Relaxed structures: Mg2SnGeO6

One point defect at a time was put into Mg2SnGeO6: Mg vacancy (site 2 of 2); Ge vacancy; Sn vacancy. The perfect cell has 40 atoms. Its lattice was held, and the atoms relaxed.

Mg2SnGeO6 (R3), relaxed in PBE (GPAW):
{"group": "R3", "cell": {"a": 5.18, "c": 13.785}, "sites": [["Ge", "3a", 0, 0, 0.4999], ["Mg", "3a", 0, 0, 0.2066], ["Mg", "3a", 0, 0, 0.7094], ["O", "9b", 0.0081, 0.371, 0.7678], ["O", "9b", 0.0088, 0.7146, 0.5959], ["Sn", "3a", 0, 0, 0.996]]}

A neutral Mg vacancy (site 2 of 2) in Mg2SnGeO6 (R3), 40-atom cell, spin-polarized, relaxed in PBE (GPAW):
{"group": "R3", "cell": {"a": 10.359, "c": 13.785}, "sites": [["Ge", "3a", 0, 0, 0.5011], ["Ge", "9b", 0.0008, 0.5038, 0.5015], ["Mg", "3a", 0, 0, 0.2907], ["Mg", "9b", 0.0025, 0.4991, 0.7934], ["Mg", "9b", 0.0037, 0.5024, 0.2883], ["O", "9b", 0.0024, 0.3153, 0.2326], ["O", "9b", 0.004, 0.1464, 0.4056], ["O", "9b", 0.0043, 0.6493, 0.406], ["O", "9b", 0.0058, 0.8209, 0.2322], ["O", "9b", 0.0135, 0.8408, 0.9018], ["O", "9b", 0.0264, 0.2128, 0.7365], ["O", "9b", 0.1711, 0.1493, 0.5675], ["O", "9b", 0.1772, 0.4851, 0.736], ["Sn", "3a", 0, 0, 0.9837], ["Sn", "9b", 0.0014, 0.5016, 0.0049]]}

A neutral Ge vacancy in Mg2SnGeO6 (R3), 40-atom cell, spin-polarized, relaxed in PBE (GPAW):
{"group": "R3", "cell": {"a": 10.359, "c": 13.785}, "sites": [["Ge", "9b", 0.0014, 0.5018, 0.5004], ["Mg", "3a", 0, 0, 0.3043], ["Mg", "3a", 0, 0, 0.7955], ["Mg", "9b", 0.1652, 0.3363, 0.1272], ["Mg", "9b", 0.1678, 0.3382, 0.6251], ["O", "9b", 0.0013, 0.8169, 0.2335], ["O", "9b", 0.0017, 0.3213, 0.2288], ["O", "9b", 0.0022, 0.6463, 0.408], ["O", "9b", 0.0155, 0.8543, 0.8998], ["O", "9b", 0.0235, 0.188, 0.7346], ["O", "9b", 0.154, 0.6882, 0.2331], ["O", "9b", 0.159, 0.0029, 0.3912], ["O", "9b", 0.1714, 0.4802, 0.7384], ["Sn", "3a", 0, 0, 0.0062], ["Sn", "9b", 0.1672, 0.8301, 0.3405]]}

A neutral Sn vacancy in Mg2SnGeO6 (R3), 40-atom cell, spin-polarized, relaxed in PBE (GPAW):
{"group": "R3", "cell": {"a": 10.359, "c": 13.785}, "sites": [["Ge", "3a", 0, 0, 0.5015], ["Ge", "9b", 0.1699, 0.8297, 0.8366], ["Mg", "3a", 0, 0, 0.2921], ["Mg", "3a", 0, 0, 0.8169], ["Mg", "9b", 0.1673, 0.8311, 0.1259], ["Mg", "9b", 0.1679, 0.8253, 0.6236], ["O", "9b", 0.0009, 0.6495, 0.3994], ["O", "9b", 0.0021, 0.3189, 0.2367], ["O", "9b", 0.0055, 0.1471, 0.4044], ["O", "9b", 0.0095, 0.8273, 0.2282], ["O", "9b", 0.0156, 0.8389, 0.8905], ["O", "9b", 0.0191, 0.1919, 0.7383], ["O", "9b", 0.1533, 0.4575, 0.7388], ["O", "9b", 0.1712, 0.1527, 0.5656], ["Sn", "9b", 0.166, 0.3339, 0.3366]]}
